Crystal record: K2Na3NiO4 (Pmn21)

The starting structure is that of Na5MnO4 (Pmn21), with Mn replaced by Ni, and the Na on one of its sites replaced by K.

VASP relaxed the atoms and the lattice in PBE+U, with PBE PAW potentials (O, Na_pv, K_sv, Ni_pv), a 520 eV cutoff, Gaussian smearing of 0.05 eV, U = 6.2 eV on Ni d and 3×3×4 k-points along the computed cell's own vectors. r2SCAN was run once at that geometry, with no U, from the same starting spins. The spins are collinear and spin–orbit coupling is left out, so no moment has an orbital part. An atom's moment is the part within a sphere round it, so the atoms' moments needn't add up to the cell's. In a test, such moments on V to Ni lay typically 0.2 to 0.4 μB from measured ordered moments. In a test, a search of spin orders like the one below ended with antiparallel spins for three in four known antiferromagnets, and with parallel ones for seven in eight ferromagnets.

Computing times, on virtual CPUs of a shared server
Method | k-points | Work | Runs | Total CPU time
PBE+U (VASP) | 3×3×4 | 1 cell of 20 atoms, relaxed | 9 | 2.9 h
r2SCAN (VASP) | 3×3×4 | 1 cell of 20 atoms, fixed geometry | 1 | 52 min
A total includes any relaxation, mostly from another method's geometry, and further runs for band edges, spin states, other properties or references, whose cells and meshes can differ.

The atoms moved far, or the cell changed much in shape, as it relaxed. So its bonds may not be those of the starting structure. The PBE+U formation energy is against the pure elements, each relaxed by the same method but with no U on Ni. It includes the fitted corrections of Wang et al. (2021) that the Materials Project uses: −0.687 eV for each O and −2.541 eV for each Ni. In a test on known compounds, such values lay typically 0.05 eV per atom from measured enthalpies, and over 0.18 in one case of ten. It doesn't show whether the crystal is stable against other compounds.

The crystal is orthorhombic (Pmn21). Its 20-atom cell in extended XYZ format, in Å:
20
Lattice="7.6178 0 0 0 7.238 0 0 0 5.9488" pbc="T T T"
O 3.809 6.554 3.719
O 0 0.685 0.745
O 3.809 0.963 1.268
O 0 6.275 4.243
O 5.441 1.885 3.734
O 5.986 5.353 0.76
O 1.632 5.353 0.76
O 2.177 1.885 3.734
Na 3.809 5.842 1.445
Na 0 1.396 4.42
Na 1.457 7.041 2.47
Na 6.16 7.041 2.47
Na 5.266 0.197 5.445
Na 2.351 0.197 5.445
K 5.579 4.527 4.153
K 1.77 2.711 1.179
K 2.039 4.527 4.153
K 5.848 2.711 1.179
Ni 3.809 1.166 3.147
Ni 0 6.072 0.172

Spin moments in μB, in the same order of atoms:
PBE+U: 0.17 −0.17 0.20 −0.20 0.19 −0.19 −0.19 0.19 −0.01 0.01 0.00 0.00 0.00 0.00 0.00 0.00 0.00 0.00 2.01 −2.01
r2SCAN: 0.21 −0.21 0.23 −0.23 0.22 −0.22 −0.22 0.22 −0.01 0.01 0.00 0.00 0.00 0.00 0.00 0.00 0.00 0.00 1.85 −1.85

Property | Method and value
Net spin moment of the 20-atom cell | PBE+U gives 0.00 μB, r2SCAN gives 0.00 μB
Formation energy | PBE+U gives −1.399 eV/atom
Volume | PBE+U gives 16.40 Å³ per atom

In PBE+U the state given has antiparallel spins that cancel, and a gap at the computed k-points. Its spins started with sizes of 3 μB on Ni. The crystal was first relaxed from a start with parallel spins, and one other pattern of signs was then tried at that geometry. That lay 3 meV per atom of Ni below the first state, so it was relaxed in its turn and is the one given. The first had parallel spins, with a net moment of 6.00 μB for this cell. So small a difference leaves the true order open. The relaxation kept the symmetry of the atoms and their starting spins. Any distortions of under 0.02 Å were then averaged out.